Pd4Te7Se (P3m1)

This crystal was modelled from PdTe2 (P-3m1) by replacing 12.5% of the Te by Se in an ordered pattern.

Method
Structure relaxed by r2SCAN in our DFT code. Relaxed separately: the hybrid HSE06 (our DFT code), PBEsol (our DFT code) and the machine-learned potential PET-OMAD-S.

Computing times, on virtual CPUs of a shared AMD EPYC server
Method | k-points | One run
r2SCAN (our DFT code) | 6×4×4 | 82 s on 1 CPU
PBEsol (our DFT code) | 6×4×4 | 51 s on 1 CPU
mBEEF (VASP) | 6×4×4 | not given
HSE06 (our DFT code) | 6×4×4 | 98 s on 8 CPUs
PET-OMAD-S | n/a | under 1 s on 1 CPU
One run is the wall time to compute the 12-atom cell from scratch, at fixed geometry with those k-points, plus any analysis of its bands, orbitals and charges, which differs between methods.

HSE06 tends to make a metal's bands too wide and its moments too large, so a GGA is often nearer to measurement. The density of states is a broadened average over interpolated bands, and can be 20% or more from the value at the Fermi level itself.

Structure
The crystal is trigonal, P3m1 (No. 156), with a = 8.073 Å, c = 5.199 Å. Its sites are Pd 3d (0.3277, 0.1638, 0.004), 1b (1/3, 2/3, 0.998); Se 1a (0, 0, 0.238); Te 3d (0.0021, 0.5011, 0.267), 3d (0.1666, 0.3331, 0.732), 1c (2/3, 1/3, 0.756).

Stability
At 0 K, r2SCAN finds no imaginary vibration at the zone centre. Its r2SCAN energy of mixing from PdTe2 and PdSe2 in the P-3m1 structure is +4 meV/atom.

Properties
Formation energy (eV/atom): r2SCAN gives −0.330, HSE06 gives −0.388, PBEsol gives −0.359, PET-OMAD-S gives −0.333
Volume per atom (Å³): r2SCAN gives 24.45, HSE06 gives 23.88, PBEsol gives 23.32, PET-OMAD-S gives 23.20
Bulk modulus (GPa): PBEsol gives 70, PET-OMAD-S gives 72
Density of states within 0.4 eV of E_F (states/eV per atom): r2SCAN gives 0.45, HSE06 gives 0.37, PBEsol gives 0.46
Shear modulus (GPa): PBEsol gives 28, PET-OMAD-S gives 27
Debye temperature from elasticity (K): PBEsol gives 213, PET-OMAD-S gives 210

It has no band gap in r2SCAN, and the states at the Fermi level are mainly Te p and Pd d. It has none in HSE06 either.